Relaxed structures: LiYO2

A uniaxial stress strained LiYO2 along [010]. Positive strain is tensile. The atoms and the rest of the lattice relaxed, so that the only stress is the imposed one.

LiYO2 (P21/c), -1.2% uniaxial strain along [010], relaxed in PBEsol (Quantum ESPRESSO):
{"group": "P2_1/c", "cell": {"a": 6.184, "b": 6.018, "c": 6.29, "beta": 119.63}, "sites": [["Li", "4e", 0.2962, 0.6571, 0.0723], ["O", "4e", 0.0144, 0.6776, 0.354], ["O", "4e", 0.4523, 0.1078, 0.7651], ["Y", "4e", 0.2314, 0.1318, 0.9755]]}

LiYO2 (P21/c), -2.4% uniaxial strain along [010], relaxed in PBEsol (Quantum ESPRESSO):
{"group": "P2_1/c", "cell": {"a": 6.213, "b": 5.945, "c": 6.328, "beta": 119.78}, "sites": [["Li", "4e", 0.2987, 0.6574, 0.0764], ["O", "4e", 0.0157, 0.6811, 0.3584], ["O", "4e", 0.4519, 0.1079, 0.7665], ["Y", "4e", 0.2304, 0.1324, 0.9741]]}

LiYO2 (P21/c), -3.6% uniaxial strain along [010], relaxed in PBEsol (Quantum ESPRESSO):
{"group": "P2_1/c", "cell": {"a": 6.239, "b": 5.872, "c": 6.366, "beta": 119.89}, "sites": [["Li", "4e", 0.3009, 0.6576, 0.0805], ["O", "4e", 0.017, 0.6846, 0.3625], ["O", "4e", 0.4516, 0.1082, 0.7681], ["Y", "4e", 0.2295, 0.1331, 0.9729]]}

LiYO2 (P21/c), -3.6% uniaxial strain along [010], other dimensions held, relaxed in PBEsol (Quantum ESPRESSO):
{"group": "P2_1/c", "cell": {"a": 6.154, "b": 5.872, "c": 6.25, "beta": 119.45}, "sites": [["Li", "4e", 0.3009, 0.6552, 0.0743], ["O", "4e", 0.0179, 0.6845, 0.3605], ["O", "4e", 0.4538, 0.1085, 0.7651], ["Y", "4e", 0.2305, 0.1318, 0.9735]]}
